Relaxed structures: Ba2OI2

In Ba2OI2, one O atom in 10 was replaced by P or Cl. All runs used one cell of 50 atoms, in which the atoms and the lattice relaxed.

Ba2OI2 (Ibam), relaxed in r2SCAN:
{"group": "Ibam", "cell": {"a": 7.578, "b": 14.098, "c": 6.836}, "sites": [["Ba", "8j", 0.1728, 0.4071, 0.5], ["I", "8j", 0.1598, 0.1498, 0.5], ["O", "4b", 0, 0.5, 0.25]]}

P substituting for O in Ba2OI2 (Ibam), 1 in 10, spin-polarized, relaxed in r2SCAN:
{"group": "C2", "cell": {"a": 22.399, "b": 13.999, "c": 15.894, "beta": 131.25}, "sites": [["Ba", "4c", 0.0037, 0.8472, 0.657], ["Ba", "4c", 0.0145, 0.1608, 0.149], ["Ba", "4c", 0.0841, 0.6566, 0.2411], ["Ba", "4c", 0.0843, 0.3494, 0.7529], ["Ba", "4c", 0.1203, 0.3453, 0.0579], ["Ba", "4c", 0.1491, 0.6478, 0.563], ["Ba", "4c", 0.1794, 0.156, 0.6517], ["Ba", "4c", 0.1814, 0.8408, 0.142], ["Ba", "4c", 0.2191, 0.1604, 0.9565], ["Ba", "4c", 0.2274, 0.84, 0.4524], ["I", "4c", 0.0169, 0.8992, 0.1428], ["I", "4c", 0.017, 0.1045, 0.6489], ["I", "4c", 0.0852, 0.3999, 0.2574], ["I", "4c", 0.092, 0.6096, 0.7694], ["I", "4c", 0.1117, 0.3976, 0.5462], ["I", "4c", 0.1136, 0.6001, 0.0457], ["I", "4c", 0.1783, 0.0976, 0.1478], ["I", "4c", 0.191, 0.898, 0.6526], ["I", "4c", 0.1992, 0.0967, 0.4419], ["I", "4c", 0.2089, 0.9027, 0.9385], ["O", "2a", 0, 0.2546, 0], ["O", "4c", 0.1021, 0.2552, 0.9048], ["O", "4c", 0.1117, 0.7463, 0.4001], ["O", "4c", 0.2004, 0.2527, 0.8044], ["O", "4c", 0.2032, 0.7483, 0.2968], ["P", "2b", 0, 0.7198, 0.5]]}

P substituting for O in Ba2OI2 (Ibam), 1 in 10, spin-polarized, relaxed in LDA:
{"group": "C2", "cell": {"a": 21.665, "b": 13.607, "c": 15.327, "beta": 131.56}, "sites": [["Ba", "4c", 0.0056, 0.8458, 0.6526], ["Ba", "4c", 0.0163, 0.1593, 0.1519], ["Ba", "4c", 0.0827, 0.3535, 0.7496], ["Ba", "4c", 0.0828, 0.6544, 0.2421], ["Ba", "4c", 0.1218, 0.3477, 0.0594], ["Ba", "4c", 0.157, 0.6479, 0.5751], ["Ba", "4c", 0.1768, 0.1565, 0.647], ["Ba", "4c", 0.1785, 0.8416, 0.1384], ["Ba", "4c", 0.2177, 0.1578, 0.9541], ["Ba", "4c", 0.2264, 0.8438, 0.4533], ["I", "4c", 0.0178, 0.1041, 0.6499], ["I", "4c", 0.0178, 0.8987, 0.1466], ["I", "4c", 0.0873, 0.3995, 0.2577], ["I", "4c", 0.0945, 0.6127, 0.7667], ["I", "4c", 0.1118, 0.3995, 0.5453], ["I", "4c", 0.1138, 0.6007, 0.0442], ["I", "4c", 0.1721, 0.0956, 0.1384], ["I", "4c", 0.1844, 0.8995, 0.6498], ["I", "4c", 0.1984, 0.0974, 0.4434], ["I", "4c", 0.2091, 0.9008, 0.9383], ["O", "2a", 0, 0.2561, 0], ["O", "4c", 0.1009, 0.2568, 0.9025], ["O", "4c", 0.1119, 0.7457, 0.4041], ["O", "4c", 0.1996, 0.2542, 0.8025], ["O", "4c", 0.2023, 0.7482, 0.297], ["P", "2b", 0, 0.7012, 0.5]]}

Cl substituting for O in Ba2OI2 (Ibam), 1 in 10, relaxed in r2SCAN:
{"group": "C2", "cell": {"a": 22.152, "b": 14.045, "c": 15.824, "beta": 131.36}, "sites": [["Ba", "4c", 0.0148, 0.8502, 0.6776], ["Ba", "4c", 0.0173, 0.1606, 0.1514], ["Ba", "4c", 0.0815, 0.3449, 0.7494], ["Ba", "4c", 0.0819, 0.656, 0.2384], ["Ba", "4c", 0.121, 0.3443, 0.058], ["Ba", "4c", 0.1404, 0.6479, 0.5546], ["Ba", "4c", 0.1797, 0.1538, 0.6511], ["Ba", "4c", 0.1825, 0.8419, 0.1449], ["Ba", "4c", 0.2212, 0.1605, 0.9592], ["Ba", "4c", 0.2254, 0.8399, 0.453], ["Cl", "2b", 0, 0.7483, 0.5], ["I", "4c", 0.0143, 0.102, 0.6473], ["I", "4c", 0.0174, 0.9011, 0.1412], ["I", "4c", 0.0856, 0.6041, 0.7541], ["I", "4c", 0.087, 0.4001, 0.2572], ["I", "4c", 0.1128, 0.3977, 0.5469], ["I", "4c", 0.1143, 0.6003, 0.0441], ["I", "4c", 0.1839, 0.0999, 0.1544], ["I", "4c", 0.186, 0.8943, 0.6522], ["I", "4c", 0.2062, 0.0968, 0.446], ["I", "4c", 0.2124, 0.9037, 0.9454], ["O", "2a", 0, 0.2533, 0], ["O", "4c", 0.1017, 0.253, 0.904], ["O", "4c", 0.104, 0.7481, 0.3965], ["O", "4c", 0.1996, 0.2502, 0.8028], ["O", "4c", 0.2022, 0.7477, 0.2979]]}

Cl substituting for O in Ba2OI2 (Ibam), 1 in 10, relaxed in LDA:
{"group": "C2", "cell": {"a": 21.456, "b": 13.692, "c": 15.305, "beta": 132.0}, "sites": [["Ba", "4c", 0.0165, 0.8535, 0.6778], ["Ba", "4c", 0.0188, 0.1585, 0.1536], ["Ba", "4c", 0.0797, 0.6546, 0.2371], ["Ba", "4c", 0.0803, 0.3469, 0.7473], ["Ba", "4c", 0.1222, 0.3464, 0.0596], ["Ba", "4c", 0.1402, 0.6448, 0.5565], ["Ba", "4c", 0.1791, 0.1515, 0.6493], ["Ba", "4c", 0.1811, 0.844, 0.1435], ["Ba", "4c", 0.2226, 0.1585, 0.9611], ["Ba", "4c", 0.226, 0.8416, 0.4557], ["Cl", "2b", 0, 0.7482, 0.5], ["I", "4c", 0.0144, 0.1032, 0.6477], ["I", "4c", 0.0184, 0.9016, 0.1424], ["I", "4c", 0.0842, 0.6038, 0.7507], ["I", "4c", 0.086, 0.4004, 0.2552], ["I", "4c", 0.1135, 0.3964, 0.5481], ["I", "4c", 0.1158, 0.6004, 0.0459], ["I", "4c", 0.1822, 0.0998, 0.1516], ["I", "4c", 0.1835, 0.8943, 0.6502], ["I", "4c", 0.2071, 0.0964, 0.4479], ["I", "4c", 0.2146, 0.904, 0.9483], ["O", "2a", 0, 0.2534, 0], ["O", "4c", 0.1017, 0.2528, 0.9037], ["O", "4c", 0.1032, 0.7483, 0.3972], ["O", "4c", 0.1996, 0.25, 0.8026], ["O", "4c", 0.2017, 0.7477, 0.2982]]}
